Relaxed structures: MgFe2P2O8

One point defect at a time was put into MgFe2P2O8: O vacancy (site 7 of 8); Mg interstitial. The perfect cell has 26 atoms. Its lattice was held, and the atoms relaxed.

MgFe2P2O8 (P1), spin-polarized, relaxed in PBEsol (Quantum ESPRESSO):
26
Lattice="-2.9648 4.7599 0.2617 -1.5965 -2.6935 5.9078 6.8109 4.7498 0.3849" pbc="T T T"
O 1.465 1.403 0.501
O 0.205 3.982 0.611
O 5.093 3.977 0.673
O 3.388 6.158 0.824
O -2.065 3.588 1.621
O 2.823 3.583 1.683
P -0.541 3.724 1.936
P 4.347 3.719 1.997
Fe 1.858 1.975 2.503
O -0.068 2.451 2.646
Fe 3.781 6.73 2.827
O -0.288 4.95 2.878
O 4.6 4.945 2.939
O 1.855 7.206 2.969
O -2.782 2.624 4.426
Fe -1.847 0.795 4.454
O 2.106 2.619 4.488
O 0.239 0.435 4.598
Fe 0.076 5.55 4.777
O 2.162 5.19 4.921
P -2.313 3.79 5.384
P 2.575 3.785 5.446
O -0.769 3.778 5.514
O 4.119 3.773 5.575
Mg -4.506 2.106 6.051
Mg 0.382 2.101 6.113

A neutral O vacancy (site 7 of 8) in MgFe2P2O8 (P1), 26-atom cell, spin-polarized, relaxed in PBEsol (Quantum ESPRESSO):
25
Lattice="-2.9648 4.7599 0.2617 -1.5965 -2.6935 5.9078 6.8109 4.7498 0.3849" pbc="T T T"
Mg 6.759 4.778 0.402
O 1.445 1.373 0.463
O 0.196 3.976 0.598
O 3.362 6.109 0.853
O -2.071 3.567 1.628
O 2.893 3.569 1.592
P -0.542 3.73 1.928
P 4.47 3.767 1.863
Fe 1.911 2.041 2.445
O -0.03 2.473 2.638
O -0.31 4.974 2.851
Fe 3.746 6.72 2.851
O 1.869 7.234 2.942
O 4.559 4.956 2.965
O -2.686 2.612 4.384
Fe -1.835 0.747 4.457
O 2.112 2.643 4.489
O 0.246 0.418 4.586
Fe 0.043 5.56 4.746
O 2.095 5.221 5.056
P -2.297 3.772 5.368
O -0.751 3.8 5.54
P 2.541 3.787 5.491
O 4.08 3.751 5.655
Mg 0.375 2.066 6.092

A neutral Mg interstitial in MgFe2P2O8 (P1), 26-atom cell, spin-polarized, relaxed in PBEsol (Quantum ESPRESSO) (doubtful: a reported test of magnetic order or of stability may not show what is said of it):
27
Lattice="-2.9648 4.7599 0.2617 -1.5965 -2.6935 5.9078 6.8109 4.7498 0.3849" pbc="T T T"
O 1.584 1.544 0.504
O 5.254 3.959 0.619
O 0.213 4.067 0.608
O 3.493 6.098 0.753
O 2.923 3.616 1.503
O -2.006 3.709 1.719
P 4.426 3.603 1.862
P -0.484 3.885 1.966
Mg 2.034 2.15 2.392
O 0.146 2.663 2.69
Fe 3.917 6.69 2.828
O 1.852 7.039 2.761
O 4.583 4.742 2.932
O -0.224 5.091 2.9
Fe -0.704 0.973 3.031
O 2.418 2.632 4.353
O -2.894 2.885 4.395
O 0.579 0.609 4.627
Fe -2.233 0.944 4.593
Fe 0.343 5.435 4.8
O 2.363 5.162 4.916
P 2.738 3.716 5.42
P -2.204 3.898 5.375
O -0.67 3.721 5.476
O 4.259 3.781 5.689
Mg 0.419 2.127 6.072
Mg -4.385 2.206 6.059
